Relaxed structures: Cd5S4Te

In Cd5S4Te, every Cd atom was replaced by Mg, Ge, Hg or Pb. Each began in the structure of Cd5S4Te, and the atoms and the lattice relaxed within its symmetry.

Cd5S4Te (I-4m2), relaxed in HISS (our DFT code):
{"group": "I-4m2", "cell": {"a": 4.248, "c": 29.708}, "sites": [["Cd", "2a", 0, 0, 0], ["Cd", "4e", 0, 0, 0.1899], ["Cd", "4e", 0, 0, 0.4054], ["S", "4f", 0, 0.5, 0.0473], ["S", "4f", 0, 0.5, 0.6421], ["Te", "2c", 0, 0.5, 0.25]]}

Cd5S4Te (I-4m2), relaxed in LDA (CP2K):
{"group": "I-4m2", "cell": {"a": 4.211, "c": 29.391}, "sites": [["Cd", "2a", 0, 0, 0], ["Cd", "4e", 0, 0, 0.19], ["Cd", "4e", 0, 0, 0.4053], ["S", "4f", 0, 0.5, 0.0474], ["S", "4f", 0, 0.5, 0.6422], ["Te", "2c", 0, 0.5, 0.25]]}

Mg5S4Te (I-4m2), relaxed in HISS (our DFT code):
{"group": "I-4m2", "cell": {"a": 4.128, "c": 28.683}, "sites": [["Mg", "2a", 0, 0, 0], ["Mg", "4e", 0, 0, 0.1879], ["Mg", "4e", 0, 0, 0.4066], ["S", "4f", 0, 0.5, 0.0467], ["S", "4f", 0, 0.5, 0.6404], ["Te", "2c", 0, 0.5, 0.25]]}

Ge5S4Te (I-4m2), unstable to distortion according to a learned potential, relaxed in r2SCAN (our DFT code):
{"group": "I-4m2", "cell": {"a": 4.897, "c": 18.857}, "sites": [["Ge", "2a", 0, 0, 0], ["Ge", "4e", 0, 0, 0.1685], ["Ge", "4e", 0, 0, 0.4133], ["S", "4f", 0, 0.5, 0.0483], ["S", "4f", 0, 0.5, 0.6379], ["Te", "2c", 0, 0.5, 0.25]]}

Ge5S4Te (I-4m2), unstable to distortion according to a learned potential, relaxed in HSE06 (our DFT code) (doubtful: it relaxed to a cell whose proportions differ from the given one's by over 8%):
{"group": "I-4m2", "cell": {"a": 4.88, "c": 19.406}, "sites": [["Ge", "2a", 0, 0, 0], ["Ge", "4e", 0, 0, 0.1686], ["Ge", "4e", 0, 0, 0.4156], ["S", "4f", 0, 0.5, 0.0517], ["S", "4f", 0, 0.5, 0.6306], ["Te", "2c", 0, 0.5, 0.25]]}

Ge5S4Te (I-4m2), unstable to distortion according to a learned potential, relaxed in HISS (our DFT code) (doubtful: it relaxed to a cell whose proportions differ from the given one's by over 8%):
{"group": "I-4m2", "cell": {"a": 4.862, "c": 19.648}, "sites": [["Ge", "2a", 0, 0, 0], ["Ge", "4e", 0, 0, 0.1705], ["Ge", "4e", 0, 0, 0.411], ["S", "4f", 0, 0.5, 0.0518], ["S", "4f", 0, 0.5, 0.6326], ["Te", "2c", 0, 0.5, 0.25]]}

Hg5S4Te (I-4m2), relaxed in HSE06 (our DFT code):
{"group": "I-4m2", "cell": {"a": 4.293, "c": 30.065}, "sites": [["Hg", "2a", 0, 0, 0], ["Hg", "4e", 0, 0, 0.1905], ["Hg", "4e", 0, 0, 0.4052], ["S", "4f", 0, 0.5, 0.0474], ["S", "4f", 0, 0.5, 0.6425], ["Te", "2c", 0, 0.5, 0.25]]}

Hg5S4Te (I-4m2), relaxed in HISS (our DFT code):
{"group": "I-4m2", "cell": {"a": 4.265, "c": 29.799}, "sites": [["Hg", "2a", 0, 0, 0], ["Hg", "4e", 0, 0, 0.1905], ["Hg", "4e", 0, 0, 0.4052], ["S", "4f", 0, 0.5, 0.0474], ["S", "4f", 0, 0.5, 0.6424], ["Te", "2c", 0, 0.5, 0.25]]}

Pb5S4Te (I-4m2), unstable to distortion according to a learned potential, relaxed in HSE06 (our DFT code):
{"group": "I-4m2", "cell": {"a": 4.804, "c": 33.059}, "sites": [["Pb", "2a", 0, 0, 0], ["Pb", "4e", 0, 0, 0.1888], ["Pb", "4e", 0, 0, 0.4056], ["S", "4f", 0, 0.5, 0.0472], ["S", "4f", 0, 0.5, 0.6418], ["Te", "2c", 0, 0.5, 0.25]]}

Pb5S4Te (I-4m2), unstable to distortion according to a learned potential, relaxed in HISS (our DFT code):
{"group": "I-4m2", "cell": {"a": 4.791, "c": 32.776}, "sites": [["Pb", "2a", 0, 0, 0], ["Pb", "4e", 0, 0, 0.1886], ["Pb", "4e", 0, 0, 0.4056], ["S", "4f", 0, 0.5, 0.0472], ["S", "4f", 0, 0.5, 0.6417], ["Te", "2c", 0, 0.5, 0.25]]}

Hg5S4Te (I-4m2), held on the lattice of Cd5S4Te, relaxed in r2SCAN (our DFT code):
{"group": "I-4m2", "cell": {"a": 4.273, "c": 29.755}, "sites": [["Hg", "2a", 0, 0, 0], ["Hg", "4e", 0, 0, 0.1901], ["Hg", "4e", 0, 0, 0.4055], ["S", "4f", 0, 0.5, 0.0473], ["S", "4f", 0, 0.5, 0.6421], ["Te", "2c", 0, 0.5, 0.25]]}

Hg5S4Te (I-4m2), held on the lattice of Cd5S4Te, relaxed in HSE06 (our DFT code):
{"group": "I-4m2", "cell": {"a": 4.271, "c": 29.904}, "sites": [["Hg", "2a", 0, 0, 0], ["Hg", "4e", 0, 0, 0.1905], ["Hg", "4e", 0, 0, 0.4052], ["S", "4f", 0, 0.5, 0.0474], ["S", "4f", 0, 0.5, 0.6424], ["Te", "2c", 0, 0.5, 0.25]]}

Hg5S4Te (I-4m2), held on the lattice of Cd5S4Te, relaxed in HISS (our DFT code):
{"group": "I-4m2", "cell": {"a": 4.248, "c": 29.708}, "sites": [["Hg", "2a", 0, 0, 0], ["Hg", "4e", 0, 0, 0.1905], ["Hg", "4e", 0, 0, 0.4052], ["S", "4f", 0, 0.5, 0.0474], ["S", "4f", 0, 0.5, 0.6424], ["Te", "2c", 0, 0.5, 0.25]]}
